Relaxed structures: Ni3O4

In Ni3O4, every Ni atom was replaced by Fe or Zn. Each began in the structure of Ni3O4, and the atoms and the lattice relaxed within its symmetry.

Zn3O4 (Fd-3m), held on the lattice of Ni3O4, relaxed in PBEsol (VASP):
{"group": "Fd-3m", "origin": 2, "cell": {"a": 8.012}, "sites": [["O", "32e", 0.0074, 0.0074, 0.2426], ["Zn", "8b", 0.125, 0.125, 0.625], ["Zn", "16c", 0, 0, 0]]}
